Relaxed structures: CoWP2

In CoWP2, one Co atom in 8 was replaced by Al, Ni or Cu. All runs used one cell of 32 atoms, in which the atoms and the lattice relaxed.

Al substituting for Co in CoWP2 (P63/mmc), 1 in 8, relaxed in r2SCAN (VASP):
{"group": "P-3m1", "cell": {"a": 6.632, "c": 11.198}, "sites": [["Al", "1a", 0, 0, 0], ["Co", "1b", 0, 0, 0.5], ["Co", "3e", 0, 0.5, 0], ["Co", "3f", 0, 0.5, 0.5], ["P", "2d", "1/3", "2/3", 0.6048], ["P", "2d", "1/3", "2/3", 0.8885], ["P", "6i", 0.1669, 0.3337, 0.3931], ["P", "6i", 0.1743, 0.3487, 0.1158], ["W", "2c", 0, 0, 0.2508], ["W", "6i", 0.0033, 0.5017, 0.7457]]}

Al substituting for Co in CoWP2 (P63/mmc), 1 in 8, relaxed in PBEsol (VASP):
{"group": "P-3m1", "cell": {"a": 6.596, "c": 11.146}, "sites": [["Al", "1a", 0, 0, 0], ["Co", "1b", 0, 0, 0.5], ["Co", "3e", 0, 0.5, 0], ["Co", "3f", 0, 0.5, 0.5], ["P", "2d", "1/3", "2/3", 0.6032], ["P", "2d", "1/3", "2/3", 0.8899], ["P", "6i", 0.1668, 0.3336, 0.3941], ["P", "6i", 0.1749, 0.3497, 0.1153], ["W", "2c", 0, 0, 0.2507], ["W", "6i", 0.0041, 0.5021, 0.7456]]}

Ni substituting for Co in CoWP2 (P63/mmc), 1 in 8, relaxed in r2SCAN (VASP):
{"group": "P-3m1", "cell": {"a": 6.587, "c": 11.158}, "sites": [["Co", "1b", 0, 0, 0.5], ["Co", "3e", 0, 0.5, 0], ["Co", "3f", 0, 0.5, 0.5], ["Ni", "1a", 0, 0, 0], ["P", "2d", "1/3", "2/3", 0.6069], ["P", "2d", "1/3", "2/3", 0.8904], ["P", "6i", 0.1667, 0.3334, 0.3923], ["P", "6i", 0.1686, 0.3372, 0.11], ["W", "2c", 0, 0, 0.2492], ["W", "6i", 0.0001, 0.5, 0.2509]]}

Ni substituting for Co in CoWP2 (P63/mmc), 1 in 8, relaxed in PBEsol (VASP):
{"group": "P-3m1", "cell": {"a": 6.556, "c": 11.095}, "sites": [["Co", "1b", 0, 0, 0.5], ["Co", "3e", 0, 0.5, 0], ["Co", "3f", 0, 0.5, 0.5], ["Ni", "1a", 0, 0, 0], ["P", "2d", "1/3", "2/3", 0.606], ["P", "2d", "1/3", "2/3", 0.8917], ["P", "6i", 0.1667, 0.3334, 0.3932], ["P", "6i", 0.1686, 0.3373, 0.1089], ["W", "2c", 0, 0, 0.2492], ["W", "6i", 0.0002, 0.5001, 0.7491]]}

Cu substituting for Co in CoWP2 (P63/mmc), 1 in 8, relaxed in r2SCAN (VASP):
{"group": "P-3m1", "cell": {"a": 6.607, "c": 11.176}, "sites": [["Co", "1b", 0, 0, 0.5], ["Co", "3e", 0, 0.5, 0], ["Co", "3f", 0, 0.5, 0.5], ["Cu", "1a", 0, 0, 0], ["P", "2d", "1/3", "2/3", 0.6049], ["P", "2d", "1/3", "2/3", 0.889], ["P", "6i", 0.1667, 0.3334, 0.393], ["P", "6i", 0.172, 0.344, 0.1134], ["W", "2c", 0, 0, 0.2486], ["W", "6i", 0.0009, 0.5005, 0.7474]]}

Cu substituting for Co in CoWP2 (P63/mmc), 1 in 8, relaxed in PBEsol (VASP):
{"group": "P-3m1", "cell": {"a": 6.575, "c": 11.109}, "sites": [["Co", "1b", 0, 0, 0.5], ["Co", "3e", 0, 0.5, 0], ["Co", "3f", 0, 0.5, 0.5], ["Cu", "1a", 0, 0, 0], ["P", "2d", "1/3", "2/3", 0.6041], ["P", "2d", "1/3", "2/3", 0.8904], ["P", "6i", 0.1666, 0.3333, 0.3938], ["P", "6i", 0.172, 0.344, 0.1121], ["W", "2c", 0, 0, 0.2486], ["W", "6i", 0.0013, 0.5007, 0.7475]]}
